Crystal record: RhCu3 (Pmm2)

This crystal was modelled from PdCu3 (Pmm2) by replacing Pd by Rh.

How was it computed?
Structure relaxed by r2SCAN in our DFT code. Relaxed separately: PBEsol (our DFT code).

Computing times, on virtual CPUs of a shared AMD EPYC server
Method | k-points | One run
r2SCAN (our DFT code) | 14×9×9 | 84 s on 1 CPU
PBEsol (our DFT code) | 14×9×9 | 59 s on 1 CPU
rMS-RPBEl (VASP) | 14×9×9 | not given
revTPSS (VASP) | 14×9×9 | not given
HSE06 (our DFT code) | 11×7×7 | 60 s on 4 CPUs
HISS (our DFT code) | 11×7×7 | 69 s on 4 CPUs
One run is the wall time to compute the 4-atom cell from scratch, at fixed geometry with those k-points, plus any analysis of its bands, orbitals and charges, which differs between methods.

The plasma energy is the unscreened one, from the bands' slopes on the Fermi surface, which was sampled on a fine grid of its own, and not on the k-mesh. It is not the plasmon's energy, which is shifted by transitions between bands. Among metals that have been measured, Drude fits to optical data mostly come within 10% of such values for simple and noble metals. They are up to about 40% lower for transition metals and their compounds, and lower still for strongly correlated ones. The mean over directions is a root mean square. The resistivity is only the part that phonons cause in a perfect, ordered crystal, by the Boltzmann equation with harmonic phonons and no thermal expansion. In tests, half of 74 compounds measured 1.1 to 2 times r2SCAN's value, or 1.2 to 2.1 times PBEsol's, in part from their defects. A quarter measured more, carbides often several times as much, and a few about a third less than was computed. The mean over directions is the inverse of the mean conductivity, and is near a polycrystal's value.

Where are the atoms?
The crystal is orthorhombic (Pmm2). Its primitive cell in POSCAR format:
RhCu3
1.0
2.7065 0 0
0 4.1986 0
0 0 4.2925
Cu Rh
3 1
Direct
0 0.5 0.3733
0.5 0 0.4852
0.5 0.5 0.8725
0 0 0.9823

What does the calculation predict?
Property | Method and value
Formation energy (eV/atom) | r2SCAN gives 0.051, PBEsol gives 0.066
Volume per atom (Å³) | r2SCAN gives 12.19, PBEsol gives 12.04
Resistivity from phonons at 300 K (mean over directions), in μΩ cm | r2SCAN gives 9.15, PBEsol gives 8.89
Drude plasma energy (mean over directions), in eV | r2SCAN gives 5.71, PBEsol gives 5.55

It has no band gap in r2SCAN, and the states at the Fermi level are mainly Rh d and Cu d. It has none in HSE06 or HISS either.

What is known of its stability?
At 0 K, r2SCAN finds no imaginary vibration in a supercell of 180 atoms. In r2SCAN it is unstable against its elements.